Relaxed structures: In3AsSb2

In In3AsSb2, every In atom was replaced by Al or Ga. Each began in the structure of In3AsSb2, and the atoms and the lattice relaxed within its symmetry.

Ga3AsSb2 (Imm2), held on the lattice of In3AsSb2, relaxed in PBE (GPAW):
{"group": "Imm2", "cell": {"a": 4.576, "b": 13.717, "c": 6.451}, "sites": [["As", "2a", 0, 0, 0.752], ["Ga", "2b", 0, 0.5, 0.0183], ["Ga", "4d", 0, 0.158, 0.9907], ["Sb", "4d", 0, 0.3341, 0.7492]]}
